Relaxed structures: Pb3O4

In Pb3O4, one Pb atom in 12 (6-fold site) was replaced by Al, In or Bi. All runs used one cell of 28 atoms, in which the atoms and the lattice relaxed.

Al substituting for Pb (6-fold site) in Pb3O4 (P42/mbc), 1 in 12, relaxed in r2SCAN:
{"group": "C222", "cell": {"a": 12.322, "b": 12.421, "c": 6.476}, "sites": [["Al", "2b", 0, 0.5, 0], ["O", "4e", 0.1539, 0.5, 0], ["O", "4f", 0.1726, 0.5, 0.5], ["O", "4g", 0, 0.1742, 0], ["O", "4h", 0, 0.1763, 0.5], ["O", "8l", 0.0152, 0.393, 0.7731], ["O", "8l", 0.1181, 0.0175, 0.2485], ["Pb", "2a", 0, 0, 0], ["Pb", "2c", 0, 0.5, 0.5], ["Pb", "2d", 0, 0, 0.5], ["Pb", "8l", 0.0961, 0.25, 0.2457], ["Pb", "8l", 0.2319, 0.4022, 0.7632]]}

Al substituting for Pb (6-fold site) in Pb3O4 (P42/mbc), 1 in 12, relaxed in PBEsol:
{"group": "C222", "cell": {"a": 12.231, "b": 12.334, "c": 6.512}, "sites": [["Al", "2b", 0, 0.5, 0], ["O", "4e", 0.1545, 0.5, 0], ["O", "4f", 0.1737, 0.5, 0.5], ["O", "4g", 0, 0.175, 0], ["O", "4h", 0, 0.1771, 0.5], ["O", "8l", 0.0167, 0.3923, 0.7731], ["O", "8l", 0.119, 0.0198, 0.2485], ["Pb", "2a", 0, 0, 0], ["Pb", "2c", 0, 0.5, 0.5], ["Pb", "2d", 0, 0, 0.5], ["Pb", "8l", 0.0974, 0.249, 0.2459], ["Pb", "8l", 0.2313, 0.401, 0.7633]]}

Al substituting for Pb (6-fold site) in Pb3O4 (P42/mbc), 1 in 12, relaxed in r2SCAN+rVV10:
{"group": "C222", "cell": {"a": 12.211, "b": 12.305, "c": 6.445}, "sites": [["Al", "2b", 0, 0.5, 0], ["O", "4e", 0.1549, 0.5, 0], ["O", "4f", 0.1737, 0.5, 0.5], ["O", "4g", 0, 0.175, 0], ["O", "4h", 0, 0.1772, 0.5], ["O", "8l", 0.016, 0.3922, 0.7733], ["O", "8l", 0.1192, 0.0192, 0.2486], ["Pb", "2a", 0, 0, 0], ["Pb", "2c", 0, 0.5, 0.5], ["Pb", "2d", 0, 0, 0.5], ["Pb", "8l", 0.0983, 0.2502, 0.2458], ["Pb", "8l", 0.2325, 0.4003, 0.7632]]}

In substituting for Pb (6-fold site) in Pb3O4 (P42/mbc), 1 in 12, relaxed in r2SCAN:
{"group": "C222", "cell": {"a": 12.484, "b": 12.496, "c": 6.621}, "sites": [["In", "2c", 0, 0.5, 0.5], ["O", "4e", 0.1724, 0, 0], ["O", "4f", 0.1731, 0, 0.5], ["O", "4g", 0, 0.3261, 0], ["O", "4h", 0, 0.3284, 0.5], ["O", "8l", 0.0169, 0.1151, 0.2505], ["O", "8l", 0.1143, 0.4788, 0.751], ["Pb", "2a", 0, 0, 0], ["Pb", "2b", 0, 0.5, 0], ["Pb", "2d", 0, 0, 0.5], ["Pb", "8l", 0.0959, 0.2625, 0.7456], ["Pb", "8l", 0.2457, 0.0938, 0.2497]]}

In substituting for Pb (6-fold site) in Pb3O4 (P42/mbc), 1 in 12, relaxed in PBEsol:
{"group": "C222", "cell": {"a": 12.38, "b": 12.381, "c": 6.668}, "sites": [["In", "2c", 0, 0.5, 0.5], ["O", "4e", 0.1735, 0, 0], ["O", "4f", 0.1742, 0, 0.5], ["O", "4g", 0, 0.325, 0], ["O", "4h", 0, 0.3277, 0.5], ["O", "8l", 0.0193, 0.1159, 0.2505], ["O", "8l", 0.1149, 0.4764, 0.7509], ["Pb", "2a", 0, 0, 0], ["Pb", "2b", 0, 0.5, 0], ["Pb", "2d", 0, 0, 0.5], ["Pb", "8l", 0.0973, 0.2637, 0.7455], ["Pb", "8l", 0.2448, 0.0951, 0.2498]]}

In substituting for Pb (6-fold site) in Pb3O4 (P42/mbc), 1 in 12, relaxed in r2SCAN+rVV10:
{"group": "C222", "cell": {"a": 12.353, "b": 12.364, "c": 6.592}, "sites": [["In", "2c", 0, 0.5, 0.5], ["O", "4e", 0.1735, 0, 0], ["O", "4f", 0.1742, 0, 0.5], ["O", "4g", 0, 0.325, 0], ["O", "4h", 0, 0.3273, 0.5], ["O", "8l", 0.0186, 0.1161, 0.2505], ["O", "8l", 0.1152, 0.4773, 0.7509], ["Pb", "2a", 0, 0, 0], ["Pb", "2b", 0, 0.5, 0], ["Pb", "2d", 0, 0, 0.5], ["Pb", "8l", 0.0982, 0.2623, 0.7455], ["Pb", "8l", 0.2459, 0.0963, 0.2498]]}

In substituting for Pb (6-fold site) in Pb3O4 (P42/mbc), 1 in 12, relaxed in HSE06:
{"group": "C222", "cell": {"a": 12.523, "b": 12.542, "c": 6.606}, "sites": [["In", "2c", 0, 0.5, 0.5], ["O", "4e", 0.1711, 0, 0], ["O", "4f", 0.1719, 0, 0.5], ["O", "4g", 0, 0.3275, 0], ["O", "4h", 0, 0.3288, 0.5], ["O", "8l", 0.0133, 0.1134, 0.2505], ["O", "8l", 0.1134, 0.4815, 0.7524], ["Pb", "2a", 0, 0, 0], ["Pb", "2b", 0, 0.5, 0], ["Pb", "2d", 0, 0, 0.5], ["Pb", "8l", 0.0942, 0.2629, 0.746], ["Pb", "8l", 0.2452, 0.0918, 0.2496]]}

Bi substituting for Pb (6-fold site) in Pb3O4 (P42/mbc), 1 in 12, spin-polarized, relaxed in r2SCAN:
{"group": "C222", "cell": {"a": 12.614, "b": 12.662, "c": 6.668}, "sites": [["Bi", "2c", 0, 0.5, 0.5], ["O", "4e", 0.1702, 0, 0], ["O", "4f", 0.1707, 0, 0.5], ["O", "4g", 0, 0.3289, 0], ["O", "4h", 0, 0.3246, 0.5], ["O", "8l", 0.0198, 0.1133, 0.2497], ["O", "8l", 0.1161, 0.4803, 0.7556], ["Pb", "2a", 0, 0, 0], ["Pb", "2b", 0, 0.5, 0], ["Pb", "2d", 0, 0, 0.5], ["Pb", "8l", 0.0944, 0.2573, 0.752], ["Pb", "8l", 0.2393, 0.0949, 0.2488]]}

Bi substituting for Pb (6-fold site) in Pb3O4 (P42/mbc), 1 in 12, spin-polarized, relaxed in PBEsol:
{"group": "C222", "cell": {"a": 12.514, "b": 12.564, "c": 6.706}, "sites": [["Bi", "2c", 0, 0.5, 0.5], ["O", "4e", 0.1713, 0, 0], ["O", "4f", 0.1718, 0, 0.5], ["O", "4g", 0, 0.3279, 0], ["O", "4h", 0, 0.3237, 0.5], ["O", "8l", 0.0219, 0.114, 0.2498], ["O", "8l", 0.1166, 0.4786, 0.7549], ["Pb", "2a", 0, 0, 0], ["Pb", "2b", 0, 0.5, 0], ["Pb", "2d", 0, 0, 0.5], ["Pb", "8l", 0.0955, 0.258, 0.7519], ["Pb", "8l", 0.2385, 0.0962, 0.2489]]}

Bi substituting for Pb (6-fold site) in Pb3O4 (P42/mbc), 1 in 12, spin-polarized, relaxed in r2SCAN+rVV10:
{"group": "C222", "cell": {"a": 12.486, "b": 12.53, "c": 6.635}, "sites": [["Bi", "2c", 0, 0.5, 0.5], ["O", "4e", 0.1713, 0, 0], ["O", "4f", 0.1719, 0, 0.5], ["O", "4g", 0, 0.3279, 0], ["O", "4h", 0, 0.3235, 0.5], ["O", "8l", 0.0213, 0.1144, 0.2497], ["O", "8l", 0.1171, 0.4786, 0.7554], ["Pb", "2a", 0, 0, 0], ["Pb", "2b", 0, 0.5, 0], ["Pb", "2d", 0, 0, 0.5], ["Pb", "8l", 0.0968, 0.2569, 0.7521], ["Pb", "8l", 0.2398, 0.0972, 0.2489]]}
